Relaxed structures: Cr2TaNbC4

The Cr and Nb atoms of Cr2TaNbC4 were arranged in different patterns on the sites that they share. All patterns used one cell of 16 atoms with 6 of these sites, and the atoms and the lattice relaxed.

Cr2TaNbC4 (R-3m), R-3m order with 40% unlike pairs, spin-polarized, relaxed in r2SCAN:
{"group": "R-3m", "cell": {"a": 3.116, "c": 29.084}, "sites": [["C", "6c", 0, 0, 0.1226], ["C", "6c", 0, 0, 0.3765], ["Cr", "6c", 0, 0, 0.2496], ["Nb", "3b", 0, 0, 0.5], ["Ta", "3a", 0, 0, 0]]}

Cr2TaNbC4 (R-3m), R-3m order with 40% unlike pairs, spin-polarized, relaxed in PBEsol:
{"group": "R-3m", "cell": {"a": 3.071, "c": 28.622}, "sites": [["C", "6c", 0, 0, 0.1214], ["C", "6c", 0, 0, 0.378], ["Cr", "6c", 0, 0, 0.2498], ["Nb", "3b", 0, 0, 0.5], ["Ta", "3a", 0, 0, 0]]}

Cr2TaNbC4 (R3m), R3m order with 30% unlike pairs, spin-polarized, relaxed in PBEsol:
{"group": "R3m", "cell": {"a": 3.064, "c": 57.35}, "sites": [["C", "3a", 0, 0, 0.0675], ["C", "3a", 0, 0, 0.1882], ["C", "3a", 0, 0, 0.3098], ["C", "3a", 0, 0, 0.4386], ["C", "3a", 0, 0, 0.5598], ["C", "3a", 0, 0, 0.6882], ["C", "3a", 0, 0, 0.8101], ["C", "3a", 0, 0, 0.9383], ["Cr", "3a", 0, 0, 0.1239], ["Cr", "3a", 0, 0, 0.624], ["Cr", "3a", 0, 0, 0.7526], ["Cr", "3a", 0, 0, 0.874], ["Nb", "3a", 0, 0, 0.2491], ["Nb", "3a", 0, 0, 0.3781], ["Ta", "3a", 0, 0, 0.4993], ["Ta", "3a", 0, 0, 0.9986]]}

Cr2TaNbC4 (R3m), R3m order with 20% unlike pairs, spin-polarized, relaxed in r2SCAN:
{"group": "R3m", "cell": {"a": 3.107, "c": 29.129}, "sites": [["C", "3a", 0, 0, 0.1245], ["C", "3a", 0, 0, 0.3794], ["C", "3a", 0, 0, 0.6255], ["C", "3a", 0, 0, 0.8691], ["Cr", "3a", 0, 0, 0.4972], ["Cr", "3a", 0, 0, 0.7543], ["Nb", "3a", 0, 0, 0.2462], ["Ta", "3a", 0, 0, 0.0038]]}

Cr2TaNbC4 (R3m), R3m order with 20% unlike pairs, spin-polarized, relaxed in PBEsol:
{"group": "R3m", "cell": {"a": 3.054, "c": 28.789}, "sites": [["C", "3a", 0, 0, 0.1249], ["C", "3a", 0, 0, 0.3823], ["C", "3a", 0, 0, 0.6255], ["C", "3a", 0, 0, 0.867], ["Cr", "3a", 0, 0, 0.4963], ["Cr", "3a", 0, 0, 0.7538], ["Nb", "3a", 0, 0, 0.246], ["Ta", "3a", 0, 0, 0.004]]}

Cr2TaNbC4 (R-3m), R-3m order with 20% unlike pairs, spin-polarized, relaxed in r2SCAN:
{"group": "R-3m", "cell": {"a": 3.103, "c": 58.357}, "sites": [["C", "6c", 0, 0, 0.0609], ["C", "6c", 0, 0, 0.1888], ["C", "6c", 0, 0, 0.3117], ["C", "6c", 0, 0, 0.4332], ["Cr", "6c", 0, 0, 0.2532], ["Cr", "6c", 0, 0, 0.3752], ["Nb", "6c", 0, 0, 0.1217], ["Ta", "3a", 0, 0, 0], ["Ta", "3b", 0, 0, 0.5]]}

Cr2TaNbC4 (R-3m), R-3m order with 20% unlike pairs, spin-polarized, relaxed in PBEsol:
{"group": "R-3m", "cell": {"a": 3.056, "c": 57.543}, "sites": [["C", "6c", 0, 0, 0.0605], ["C", "6c", 0, 0, 0.1893], ["C", "6c", 0, 0, 0.311], ["C", "6c", 0, 0, 0.4316], ["Cr", "6c", 0, 0, 0.2537], ["Cr", "6c", 0, 0, 0.375], ["Nb", "6c", 0, 0, 0.1211], ["Ta", "3a", 0, 0, 0], ["Ta", "3b", 0, 0, 0.5]]}
